Relaxed structures: Cu14ZnIn

One point defect at a time was put into Cu14ZnIn: Cu vacancy (site 4 of 5); Cu vacancy (site 5 of 5). The perfect cell has 32 atoms. Its lattice was held, and the atoms relaxed.

Cu14ZnIn (P4/mmm), relaxed in r2SCAN+rVV10:
{"group": "P4/mmm", "cell": {"a": 5.162, "c": 7.215}, "sites": [["Cu", "1a", 0, 0, 0], ["Cu", "1c", 0.5, 0.5, 0], ["Cu", "2e", 0, 0.5, 0.5], ["Cu", "2f", 0, 0.5, 0], ["Cu", "8r", 0.2451, 0.2451, 0.2394], ["In", "1d", 0.5, 0.5, 0.5], ["Zn", "1b", 0, 0, 0.5]]}

A neutral Cu vacancy (site 4 of 5) in Cu14ZnIn (P4/mmm), 32-atom cell, relaxed in r2SCAN:
{"group": "Fmmm", "cell": {"a": 10.367, "b": 10.367, "c": 14.501}, "sites": [["Cu", "4b", 0, 0, 0.5], ["Cu", "8e", 0.25, 0.25, 0], ["Cu", "8f", 0.25, 0.25, 0.25], ["Cu", "8g", 0.249, 0, 0], ["Cu", "8h", 0, 0.2496, 0], ["Cu", "8i", 0, 0, 0.2497], ["Cu", "32p", 0.1253, 0.121, 0.1178], ["Cu", "32p", 0.128, 0.1227, 0.3808], ["In", "8c", 0, 0.25, 0.25], ["Zn", "8d", 0.25, 0, 0.25]]}

A neutral Cu vacancy (site 4 of 5) in Cu14ZnIn (P4/mmm), 32-atom cell, relaxed in PBEsol:
{"group": "Fmmm", "cell": {"a": 10.327, "b": 10.327, "c": 14.437}, "sites": [["Cu", "4b", 0, 0, 0.5], ["Cu", "8e", 0.25, 0.25, 0], ["Cu", "8f", 0.25, 0.25, 0.25], ["Cu", "8g", 0.2491, 0, 0], ["Cu", "8h", 0, 0.2498, 0], ["Cu", "8i", 0, 0, 0.2496], ["Cu", "32p", 0.1251, 0.1211, 0.1178], ["Cu", "32p", 0.128, 0.1228, 0.3806], ["In", "8c", 0, 0.25, 0.25], ["Zn", "8d", 0.25, 0, 0.25]]}

A neutral Cu vacancy (site 4 of 5) in Cu14ZnIn (P4/mmm), 32-atom cell, relaxed in r2SCAN+rVV10:
{"group": "Fmmm", "cell": {"a": 10.324, "b": 10.324, "c": 14.43}, "sites": [["Cu", "4b", 0, 0, 0.5], ["Cu", "8e", 0.25, 0.25, 0], ["Cu", "8f", 0.25, 0.25, 0.25], ["Cu", "8g", 0.2488, 0, 0], ["Cu", "8h", 0, 0.2494, 0], ["Cu", "8i", 0, 0, 0.2498], ["Cu", "32p", 0.1251, 0.1209, 0.1177], ["Cu", "32p", 0.128, 0.1228, 0.3807], ["In", "8c", 0, 0.25, 0.25], ["Zn", "8d", 0.25, 0, 0.25]]}

A neutral Cu vacancy (site 5 of 5) in Cu14ZnIn (P4/mmm), 32-atom cell, relaxed in r2SCAN:
31
Lattice="-5.1833 5.1833 0 -5.1833 -5.1833 0 5.1833 0 7.2507" pbc="T T T"
Cu -5.153 -5.153 0.023
Cu -7.766 -2.583 0.014
Cu -5.176 -2.599 0.013
Cu -2.611 -2.611 0.044
Cu -7.783 0.007 0.013
Cu -2.584 0.013 0.004
Cu -5.17 2.599 0.004
Cu -6.459 -1.276 1.744
Cu -1.263 -1.263 1.729
Cu -3.939 -1.24 1.721
Cu -6.423 1.245 1.721
Cu -3.905 1.278 1.723
Cu -1.23 1.277 1.747
Cu -3.906 3.953 1.747
In -2.677 -2.677 3.488
Cu -0.039 -2.569 3.61
Zn -5.167 0.017 3.634
Cu -2.569 -0.039 3.61
Zn 0.035 0.035 3.609
In -2.617 2.566 3.621
Cu -0.042 2.632 3.667
Cu -2.552 5.141 3.667
Cu -1.276 -3.891 5.511
Cu -3.891 -1.276 5.511
Cu -1.293 -1.293 5.482
Cu 1.269 -1.284 5.528
Cu -3.914 1.269 5.522
Cu -1.284 1.269 5.528
Cu 1.278 1.278 5.502
Cu -1.271 3.912 5.553
Cu -0.007 -0.007 7.231

A neutral Cu vacancy (site 5 of 5) in Cu14ZnIn (P4/mmm), 32-atom cell, relaxed in PBEsol:
31
Lattice="-5.1633 5.1633 0 -5.1633 -5.1633 0 5.1633 0 7.2183" pbc="T T T"
Cu -5.132 -5.132 0.024
Cu -7.736 -2.573 0.013
Cu -5.155 -2.59 0.015
Cu -2.602 -2.602 0.046
Cu -7.753 0.008 0.015
Cu -2.574 0.013 0.004
Cu -5.15 2.589 0.004
Cu -6.435 -1.272 1.737
Cu -1.259 -1.259 1.723
Cu -3.923 -1.235 1.716
Cu -6.398 1.24 1.716
Cu -3.889 1.275 1.718
Cu -1.227 1.274 1.741
Cu -3.89 3.936 1.741
In -2.668 -2.668 3.47
Cu -0.039 -2.559 3.594
Zn -5.147 0.016 3.619
Cu -2.559 -0.039 3.594
Zn 0.036 0.036 3.59
In -2.607 2.556 3.606
Cu -0.042 2.621 3.649
Cu -2.543 5.121 3.649
Cu -1.272 -3.876 5.483
Cu -3.876 -1.272 5.483
Cu -1.288 -1.288 5.456
Cu 1.264 -1.279 5.501
Cu -3.898 1.265 5.496
Cu -1.279 1.264 5.501
Cu 1.274 1.274 5.476
Cu -1.267 3.896 5.527
Cu -0.007 -0.007 7.198

A neutral Cu vacancy (site 5 of 5) in Cu14ZnIn (P4/mmm), 32-atom cell, relaxed in r2SCAN+rVV10:
31
Lattice="-5.162 5.162 0 -5.162 -5.162 0 5.162 0 7.2151" pbc="T T T"
Cu -5.131 -5.131 0.024
Cu -7.734 -2.572 0.015
Cu -5.154 -2.59 0.015
Cu -2.602 -2.602 0.046
Cu -7.752 0.008 0.015
Cu -2.573 0.013 0.005
Cu -5.149 2.589 0.005
Cu -6.433 -1.271 1.736
Cu -1.258 -1.258 1.721
Cu -3.923 -1.235 1.713
Cu -6.397 1.239 1.713
Cu -3.889 1.273 1.715
Cu -1.222 1.272 1.74
Cu -3.89 3.94 1.74
In -2.668 -2.668 3.469
Cu -0.04 -2.557 3.592
Zn -5.145 0.017 3.616
Cu -2.557 -0.04 3.592
Zn 0.036 0.036 3.591
In -2.607 2.555 3.603
Cu -0.042 2.62 3.648
Cu -2.542 5.12 3.648
Cu -1.272 -3.875 5.482
Cu -3.875 -1.272 5.482
Cu -1.288 -1.288 5.454
Cu 1.264 -1.279 5.5
Cu -3.898 1.264 5.493
Cu -1.279 1.264 5.5
Cu 1.273 1.273 5.475
Cu -1.266 3.896 5.526
Cu -0.007 -0.007 7.195
